Orthorhombic La3SnN from first principles

La3SnN was built from La3SnO (Imm2) by replacing O by N.

How was it computed?
PBEsol: plane-wave DFT (our DFT code), gave the structure
MACE-MPA-0: machine-learned potential, relaxed for itself

Computing times, on virtual CPUs of a shared AMD EPYC server
Method | k-points | One run
PBEsol (our DFT code) | 9×9×9 | 80 s on 1 CPU
r2SCAN (VASP) | 9×9×9 | not given
HSE06 (our DFT code) | 7×7×7 | 84 s on 4 CPUs
MACE-MPA-0 | n/a | under 1 s on 1 CPU
One run is the wall time to compute the 5-atom cell from scratch, at fixed geometry with those k-points, plus any analysis of its bands, orbitals and charges, which differs between methods.

The plasma energy is the unscreened one, from the bands' slopes on the Fermi surface, which was sampled on a fine grid of its own, and not on the k-mesh. It is not the plasmon's energy, which is shifted by transitions between bands. Among metals that have been measured, Drude fits to optical data mostly come within 10% of such values for simple and noble metals. They are up to about 40% lower for transition metals and their compounds, and lower still for strongly correlated ones. The mean over directions is a root mean square. The resistivity is only the part that phonons cause in a perfect, ordered crystal, by the Boltzmann equation with harmonic phonons and no thermal expansion. In tests, half of 74 compounds measured 1.1 to 2 times r2SCAN's value, or 1.2 to 2.1 times PBEsol's, in part from their defects. A quarter measured more, carbides often several times as much, and a few about a third less than was computed. With a mean free path under about 3 nm a real metal's resistivity begins to saturate. That is left out, and may be why PBEsol puts titanium's and vanadium's about 25% high. The mean over directions is the inverse of the mean conductivity, and is near a polycrystal's value.

What does the calculation predict?
Method | Formation energy (eV/atom) | Volume per atom (Å³) | Resistivity from phonons at 300 K (mean over directions), in μΩ cm | Drude plasma energy (mean over directions), in eV
PBEsol | −0.897 | 27.37 | 114 | 2.74
MACE-MPA-0 | −0.895 | 28.42 | n/a | n/a

It has no band gap in PBEsol, and the states at the Fermi level are mainly La d. It has none in HSE06 either. BLYP in the program VASP disagrees on the volume per atom, giving 30.68 Å³.

What has been measured?
A sample of this composition has been made, with a cell that fits Pm-3m (Kirchner, 2006).

What is known of its stability?
At 0 K, PBEsol finds no imaginary vibration in a supercell of 135 atoms.

Where are the atoms?
The crystal is orthorhombic, Imm2 (No. 44), with a = 4.514 Å, b = 5.045 Å, c = 12.019 Å. Its sites are N 2b (1/2, 0, 0.4844); Sn 2b (0, 1/2, 0.2911); La 2a (0, 0, 0.0175), 2a (0, 0, 0.5601), 2b (1/2, 0, 0.2974).